Relaxed structures: CuInS2

A uniaxial stress strained CuInS2 along [100]. Positive strain is tensile. The atoms and the rest of the lattice relaxed, so that the only stress is the imposed one.

CuInS2 (I-42d), relaxed in PBEsol (VASP):
{"group": "I-42d", "cell": {"a": 5.484, "c": 11.054}, "sites": [["Cu", "4a", 0, 0, 0], ["In", "4b", 0, 0, 0.5], ["S", "8d", 0.2177, 0.75, 0.125]]}

CuInS2 (I-42d), +1% uniaxial strain along [100], relaxed in PBEsol (VASP):
{"group": "I2_12_12_1", "cell": {"a": 5.463, "b": 5.539, "c": 11.008}, "sites": [["Cu", "4c", 0, 0.25, 0.6249], ["In", "4c", 0, 0.25, 0.1252], ["S", "4a", 0.2173, 0.5, 0.75], ["S", "4b", 0.25, 0.0315, 0.5]]}

CuInS2 (I-42d), +2% uniaxial strain along [100], relaxed in PBEsol (VASP):
{"group": "I2_12_12_1", "cell": {"a": 5.442, "b": 5.594, "c": 10.963}, "sites": [["Cu", "4c", 0, 0.25, 0.6247], ["In", "4c", 0, 0.25, 0.1254], ["S", "4a", 0.2168, 0.5, 0.75], ["S", "4b", 0.25, 0.0308, 0.5]]}

CuInS2 (I-42d), +3% uniaxial strain along [100], relaxed in PBEsol (VASP):
{"group": "I2_12_12_1", "cell": {"a": 5.422, "b": 5.649, "c": 10.919}, "sites": [["Cu", "4c", 0, 0.25, 0.6246], ["In", "4c", 0, 0.25, 0.1256], ["S", "4a", 0.2164, 0.5, 0.75], ["S", "4b", 0.25, 0.03, 0.5]]}

CuInS2 (I-42d), +3% uniaxial strain along [100], other dimensions held, relaxed in PBEsol (VASP):
{"group": "I2_12_12_1", "cell": {"a": 5.484, "b": 5.649, "c": 11.054}, "sites": [["Cu", "4c", 0, 0.25, 0.6247], ["In", "4c", 0, 0.25, 0.1254], ["S", "4a", 0.2177, 0.5, 0.75], ["S", "4b", 0.25, 0.0298, 0.5]]}
